Relaxed structures: LaGaAl3

In LaGaAl3, every Ga atom was replaced by Si, Ge or In. Each began in the structure of LaGaAl3, and the atoms and the lattice relaxed within its symmetry.

LaGaAl3 (I4mm), relaxed in PBEsol+D3(BJ) (GPAW):
{"group": "I4mm", "cell": {"a": 4.203, "c": 11.128}, "sites": [["Al", "2a", 0, 0, 0.3865], ["Al", "4b", 0, 0.5, 0.2481], ["Ga", "2a", 0, 0, 0.6101], ["La", "2a", 0, 0, 0.0005]]}

LaGaAl3 (I4mm), relaxed in r2SCAN+SOC (our DFT code):
{"group": "I4mm", "cell": {"a": 4.301, "c": 11.175}, "sites": [["Al", "2a", 0, 0, 0.385], ["Al", "4b", 0, 0.5, 0.2478], ["Ga", "2a", 0, 0, 0.6123], ["La", "2a", 0, 0, 0.0004]]}

LaGaAl3 (I4mm), relaxed in OFR2 (VASP):
{"group": "I4mm", "cell": {"a": 4.262, "c": 11.164}, "sites": [["Al", "2a", 0, 0, 0.3861], ["Al", "4b", 0, 0.5, 0.2476], ["Ga", "2a", 0, 0, 0.6115], ["La", "2a", 0, 0, 0.0005]]}

LaGaAl3 (I4mm), relaxed in HSE06 (our DFT code):
{"group": "I4mm", "cell": {"a": 4.305, "c": 11.185}, "sites": [["Al", "2a", 0, 0, 0.3852], ["Al", "4b", 0, 0.5, 0.2481], ["Ga", "2a", 0, 0, 0.6118], ["La", "2a", 0, 0, 0.0002]]}

LaGaAl3 (I4mm), relaxed in LDA (CP2K):
{"group": "I4mm", "cell": {"a": 4.215, "c": 11.08}, "sites": [["Al", "2a", 0, 0, 0.3863], ["Al", "4b", 0, 0.5, 0.2478], ["Ga", "2a", 0, 0, 0.6112], ["La", "2a", 0, 0, 0.0001]]}

LaSiAl3 (I4mm), relaxed in PBEsol+D3(BJ) (GPAW):
{"group": "I4mm", "cell": {"a": 4.16, "c": 11.027}, "sites": [["Al", "2a", 0, 0, 0.3863], ["Al", "4b", 0, 0.5, 0.247], ["La", "2a", 0, 0, 0.0031], ["Si", "2a", 0, 0, 0.6099]]}

LaSiAl3 (I4mm), relaxed in r2SCAN+SOC (our DFT code):
{"group": "I4mm", "cell": {"a": 4.258, "c": 11.123}, "sites": [["Al", "2a", 0, 0, 0.3837], ["Al", "4b", 0, 0.5, 0.2474], ["La", "2a", 0, 0, 0.0027], ["Si", "2a", 0, 0, 0.6122]]}

LaSiAl3 (I4mm), relaxed in OFR2 (VASP):
{"group": "I4mm", "cell": {"a": 4.224, "c": 11.133}, "sites": [["Al", "2a", 0, 0, 0.3845], ["Al", "4b", 0, 0.5, 0.2475], ["La", "2a", 0, 0, 0.0034], ["Si", "2a", 0, 0, 0.6105]]}

LaSiAl3 (I4mm), relaxed in HSE06 (our DFT code):
{"group": "I4mm", "cell": {"a": 4.259, "c": 11.08}, "sites": [["Al", "2a", 0, 0, 0.3837], ["Al", "4b", 0, 0.5, 0.2475], ["La", "2a", 0, 0, 0.0025], ["Si", "2a", 0, 0, 0.6121]]}

LaSiAl3 (I4mm), relaxed in LDA (CP2K):
{"group": "I4mm", "cell": {"a": 4.186, "c": 10.992}, "sites": [["Al", "2a", 0, 0, 0.385], ["Al", "4b", 0, 0.5, 0.2475], ["La", "2a", 0, 0, 0.0026], ["Si", "2a", 0, 0, 0.6108]]}

LaGeAl3 (I4mm), relaxed in PBEsol (our DFT code):
{"group": "I4mm", "cell": {"a": 4.241, "c": 11.276}, "sites": [["Al", "2a", 0, 0, 0.3834], ["Al", "4b", 0, 0.5, 0.25], ["Ge", "2a", 0, 0, 0.6086], ["La", "2a", 0, 0, 0.0011]]}

LaGeAl3 (I4mm), relaxed in PBEsol+D3(BJ) (GPAW):
{"group": "I4mm", "cell": {"a": 4.186, "c": 11.187}, "sites": [["Al", "2a", 0, 0, 0.3841], ["Al", "4b", 0, 0.5, 0.25], ["Ge", "2a", 0, 0, 0.6083], ["La", "2a", 0, 0, 0.0009]]}

LaGeAl3 (I4mm), relaxed in r2SCAN+SOC (our DFT code):
{"group": "I4mm", "cell": {"a": 4.282, "c": 11.292}, "sites": [["Al", "2a", 0, 0, 0.3814], ["Al", "4b", 0, 0.5, 0.2504], ["Ge", "2a", 0, 0, 0.6101], ["La", "2a", 0, 0, 0.0011]]}

LaGeAl3 (I4mm), relaxed in OFR2 (VASP):
{"group": "I4mm", "cell": {"a": 4.244, "c": 11.274}, "sites": [["Al", "2a", 0, 0, 0.3826], ["Al", "4b", 0, 0.5, 0.2503], ["Ge", "2a", 0, 0, 0.6087], ["La", "2a", 0, 0, 0.0013]]}

LaGeAl3 (I4mm), relaxed in HSE06 (our DFT code):
{"group": "I4mm", "cell": {"a": 4.276, "c": 11.297}, "sites": [["Al", "2a", 0, 0, 0.3817], ["Al", "4b", 0, 0.5, 0.2506], ["Ge", "2a", 0, 0, 0.6098], ["La", "2a", 0, 0, 0.0006]]}

LaGeAl3 (I4mm), relaxed in LDA (CP2K):
{"group": "I4mm", "cell": {"a": 4.212, "c": 11.132}, "sites": [["Al", "2a", 0, 0, 0.3831], ["Al", "4b", 0, 0.5, 0.2501], ["Ge", "2a", 0, 0, 0.6093], ["La", "2a", 0, 0, 0.0006]]}

LaInAl3 (I4mm), relaxed in PBEsol (our DFT code):
{"group": "I4mm", "cell": {"a": 4.384, "c": 11.519}, "sites": [["Al", "2a", 0, 0, 0.3811], ["Al", "4b", 0, 0.5, 0.2547], ["In", "2a", 0, 0, 0.6101], ["La", "2a", 0, 0, 0.9927]]}

LaInAl3 (I4mm), relaxed in PBEsol+D3(BJ) (GPAW):
{"group": "I4mm", "cell": {"a": 4.32, "c": 11.409}, "sites": [["Al", "2a", 0, 0, 0.3819], ["Al", "4b", 0, 0.5, 0.2544], ["In", "2a", 0, 0, 0.6098], ["La", "2a", 0, 0, 0.9929]]}

LaInAl3 (I4mm), relaxed in r2SCAN+SOC (our DFT code):
{"group": "I4mm", "cell": {"a": 4.458, "c": 11.417}, "sites": [["Al", "2a", 0, 0, 0.3786], ["Al", "4b", 0, 0.5, 0.2548], ["In", "2a", 0, 0, 0.6117], ["La", "2a", 0, 0, 0.9934]]}

LaInAl3 (I4mm), relaxed in OFR2 (VASP):
{"group": "I4mm", "cell": {"a": 4.404, "c": 11.471}, "sites": [["Al", "2a", 0, 0, 0.3804], ["Al", "4b", 0, 0.5, 0.2547], ["In", "2a", 0, 0, 0.6108], ["La", "2a", 0, 0, 0.9927]]}

LaInAl3 (I4mm), relaxed in HSE06 (our DFT code):
{"group": "I4mm", "cell": {"a": 4.445, "c": 11.458}, "sites": [["Al", "2a", 0, 0, 0.3792], ["Al", "4b", 0, 0.5, 0.2548], ["In", "2a", 0, 0, 0.6112], ["La", "2a", 0, 0, 0.9933]]}

LaInAl3 (I4mm), relaxed in LDA (CP2K):
{"group": "I4mm", "cell": {"a": 4.344, "c": 11.424}, "sites": [["Al", "2a", 0, 0, 0.3807], ["Al", "4b", 0, 0.5, 0.2548], ["In", "2a", 0, 0, 0.61], ["La", "2a", 0, 0, 0.993]]}

LaSiAl3 (I4mm), held on the lattice of LaGaAl3, relaxed in r2SCAN (our DFT code):
{"group": "I4mm", "cell": {"a": 4.299, "c": 11.189}, "sites": [["Al", "2a", 0, 0, 0.3832], ["Al", "4b", 0, 0.5, 0.2474], ["La", "2a", 0, 0, 0.0029], ["Si", "2a", 0, 0, 0.6124]]}

LaSiAl3 (I4mm), held on the lattice of LaGaAl3, relaxed in PBEsol (our DFT code):
{"group": "I4mm", "cell": {"a": 4.251, "c": 11.204}, "sites": [["Al", "2a", 0, 0, 0.3852], ["Al", "4b", 0, 0.5, 0.2472], ["La", "2a", 0, 0, 0.0035], ["Si", "2a", 0, 0, 0.6102]]}

LaSiAl3 (I4mm), held on the lattice of LaGaAl3, relaxed in PBEsol+D3(BJ) (GPAW):
{"group": "I4mm", "cell": {"a": 4.203, "c": 11.127}, "sites": [["Al", "2a", 0, 0, 0.3859], ["Al", "4b", 0, 0.5, 0.247], ["La", "2a", 0, 0, 0.0033], ["Si", "2a", 0, 0, 0.61]]}

LaSiAl3 (I4mm), held on the lattice of LaGaAl3, relaxed in r2SCAN+SOC (our DFT code):
{"group": "I4mm", "cell": {"a": 4.301, "c": 11.175}, "sites": [["Al", "2a", 0, 0, 0.383], ["Al", "4b", 0, 0.5, 0.2473], ["La", "2a", 0, 0, 0.0029], ["Si", "2a", 0, 0, 0.6127]]}

LaSiAl3 (I4mm), held on the lattice of LaGaAl3, relaxed in OFR2 (VASP):
{"group": "I4mm", "cell": {"a": 4.263, "c": 11.161}, "sites": [["Al", "2a", 0, 0, 0.3839], ["Al", "4b", 0, 0.5, 0.2475], ["La", "2a", 0, 0, 0.0034], ["Si", "2a", 0, 0, 0.611]]}

LaSiAl3 (I4mm), held on the lattice of LaGaAl3, relaxed in HSE06 (our DFT code):
{"group": "I4mm", "cell": {"a": 4.305, "c": 11.185}, "sites": [["Al", "2a", 0, 0, 0.3832], ["Al", "4b", 0, 0.5, 0.2475], ["La", "2a", 0, 0, 0.0028], ["Si", "2a", 0, 0, 0.6122]]}

LaSiAl3 (I4mm), held on the lattice of LaGaAl3, relaxed in LDA (CP2K):
{"group": "I4mm", "cell": {"a": 4.214, "c": 11.081}, "sites": [["Al", "2a", 0, 0, 0.3848], ["Al", "4b", 0, 0.5, 0.2475], ["La", "2a", 0, 0, 0.0028], ["Si", "2a", 0, 0, 0.6107]]}
